Crystal record: Sn3ZnO4 (Cmmm)

This crystal was derived from Mg3ZnO4 (Cmmm; itself made from MgO by substitution) by replacing Mg by Sn.

We optimised the atoms and lattice with plane-wave r2SCAN in VASP, keeping the symmetry. For comparison we relaxed it with the machine-learned potential SevenNet-l3i5.

Computing times, on virtual CPUs of a shared server
Method | k-points | One run
r2SCAN (VASP) | 8×8×13 | 3.6 min on 6 CPUs
r2SCAN+rVV10 (VASP) | 8×8×13 | 10 min on 4 CPUs
SevenNet-l3i5 | n/a | under 1 s on 1 CPU
One run is the wall time to compute the 8-atom cell from scratch, at fixed geometry with those k-points, plus any analysis of its bands, orbitals and charges, which differs between methods.

A machine-learned potential finds that this structure, once disturbed, distorts and gains at least 307 meV per atom. The density of states is a broadened average over interpolated bands, and can be 20% or more from the value at the Fermi level itself.

data_Sn3ZnO4
_symmetry_space_group_name_H-M 'Cmmm'
_symmetry_Int_Tables_number 65
_cell_length_a 7.626
_cell_length_b 9.435
_cell_length_c 3.163
_cell_angle_alpha 90
_cell_angle_beta 90
_cell_angle_gamma 90
loop_
_atom_site_label
_atom_site_fract_x
_atom_site_fract_y
_atom_site_fract_z
O1 0 0.2461 0
O2 0.1887 0 0.5
Sn1 0 0.5 0
Sn2 0.25 0.25 0.5
Zn1 0 0 0

Property | r2SCAN | SevenNet-l3i5
Formation energy (eV/atom) | −0.892 | −0.878
Volume per atom (Å³) | 14.22 | 14.89
Density of states within 0.4 eV of E_F (states/eV per atom) | 0.21 | n/a

It has no band gap in r2SCAN, and the states at the Fermi level are mainly O p and Sn s. Local-orbital WC in the program SIESTA has no result, as it relaxes the crystal to another structure.

At 0 K, SevenNet-l3i5 finds it unstable, with imaginary vibration at the zone centre (down to 257i cm⁻¹).